Relaxed structures: LaGdCuO4

In LaGdCuO4, every La atom was replaced by Sc, Y or Ce. Each began in the structure of LaGdCuO4, and the atoms and the lattice relaxed within its symmetry.

ScGdCuO4 (Cmcm), spin-polarized, unstable to distortion according to a learned potential, relaxed in PBEsol:
{"group": "Cmcm", "cell": {"a": 5.362, "b": 11.373, "c": 5.331}, "sites": [["Cu", "4c", 0, 0.2492, 0.75], ["Gd", "4c", 0, 0.3921, 0.25], ["O", "8d", 0.25, 0.25, 0], ["O", "8e", 0.237, 0, 0], ["Sc", "4c", 0, 0.0834, 0.25]]}

YGdCuO4 (Cmcm), held on the lattice of LaGdCuO4, spin-polarized, relaxed in PBEsol:
{"group": "Cmcm", "cell": {"a": 5.534, "b": 12.178, "c": 5.523}, "sites": [["Cu", "4c", 0, 0.2499, 0.75], ["Gd", "4c", 0, 0.4013, 0.25], ["O", "8d", 0.25, 0.25, 0], ["O", "8e", 0.2476, 0, 0], ["Y", "4c", 0, 0.0951, 0.25]]}
